Orthorhombic GaIn3Sb3As from first principles

This crystal was modelled from GaAl3As4 (Pmm2; itself made from AlAs by substitution) by replacing Al by In, then replacing 75% of the As by Sb in an ordered pattern.

Method
PBEsol: plane-wave DFT (VASP), gave the structure
PET-OMat-S+D3(BJ): machine-learned potential, relaxed for itself

Computing times, on virtual CPUs of a shared server
Method | k-points | One run
PBEsol (VASP) | 4×4×3 | 2.7 min on 6 CPUs
PET-OMat-S+D3(BJ) | n/a | under 1 s on 1 CPU
One run is the wall time to compute the 16-atom cell from scratch, at fixed geometry with those k-points, plus any analysis of its bands, orbitals and charges, which differs between methods.

Properties
Method | Formation energy (eV/atom) | Volume per atom (Å³) | Bulk modulus (GPa)
PBEsol | −0.101 | 31.39 | n/a
PET-OMat-S+D3(BJ) | −0.069 | 31.71 | 46

It has no band gap in PBEsol.

Stability
At 0 K, PET-OMat-S+D3(BJ) finds no imaginary vibration at the zone centre. Its PBEsol energy of mixing from GaIn3As4 and GaIn3Sb4 in the Pmm2 structure is +9 meV/atom.

Structure
The crystal is orthorhombic (Aem2). Its primitive cell in POSCAR format:
GaIn3Sb3As
1.0
-4.4646 0 -6.3035
4.4646 0 -6.3035
0 -8.9241 0
In Ga Sb As
6 2 6 2
Direct
0.484 0.0074 0.241
0.0074 0.484 0.241
0.0036 0.0036 0.4871
0.5036 0.5036 0.5129
0.5074 0.984 0.759
0.984 0.5074 0.759
0.0051 0.0051 0.0108
0.5051 0.5051 0.9892
0.6384 0.1384 0
0.1384 0.6384 0
0.6208 0.6208 0.2397
0.6204 0.1204 0.5
0.1204 0.6204 0.5
0.1208 0.1208 0.7603
0.1204 0.1204 0.2371
0.6204 0.6204 0.7629

In has 1 As at 2.65 to 2.67 and 3 Sb at 2.80 to 2.85 Å; Ga has 1 As at 2.49 and 3 Sb at 2.67 to 2.68 Å.